Trigonal Ti2Fe4PbC from first principles

Ti2Fe4PbC was derived from Ti2Fe4SnC (R-3m; itself made from TiFe2Sn by substitution) by replacing Sn by Pb.

How was it computed?
We optimised the atoms and lattice with plane-wave PBEsol in VASP, keeping the symmetry. For comparison we relaxed it with the machine-learned potential PET-OMat-S.

Computing times, on virtual CPUs of a shared server
Method | k-points | One run
PBEsol (VASP) | 11×11×11 | 3.5 min on 8 CPUs
PET-OMat-S | n/a | under 1 s on 1 CPU
One run is the wall time to compute the 8-atom cell from scratch, at fixed geometry with those k-points, plus any analysis of its bands, orbitals and charges, which differs between methods.

A machine-learned potential finds that this structure, once disturbed, distorts and gains at least 295 meV per atom. The density of states is a broadened average over interpolated bands, and can be 20% or more from the value at the Fermi level itself. The formation energy's elemental references include diamond-cubic C. Bulk Ti2Fe4PbC was computed with parallel spins. At its relaxed geometry under PBEsol, one antiparallel start ends about 35 meV per magnetic atom higher, and no other order was tried.

Where are the atoms?
{"space_group": "R-3m (No. 166, hexagonal axes)", "abc_angstrom": [4.138, 4.138, 20.183], "angles": [90, 90, 120], "sites": [["C", "3b", 0, 0, 0.5], ["Ti", "6c", 0, 0, 0.2427], ["Fe", "6c", 0, 0, 0.1321], ["Fe", "6c", 0, 0, 0.4084], ["Pb", "3a", 0, 0, 0]]}

What does the calculation predict?
Property | PBEsol | PET-OMat-S
Formation energy (eV/atom) | 0.247 | 0.311
Spin moment per atom (μB) | 0.38 | n/a
Volume per atom (Å³) | 12.47 | 12.97
Density of states at E_F (states/eV per atom) | 0.93 | n/a

It has no band gap in PBEsol, and the states at the Fermi level are mainly Fe d.

What is known of its stability?
At 0 K, PET-OMat-S finds it unstable, with imaginary vibration at the zone centre (down to 293i cm⁻¹). In PBEsol it is unstable against its elements.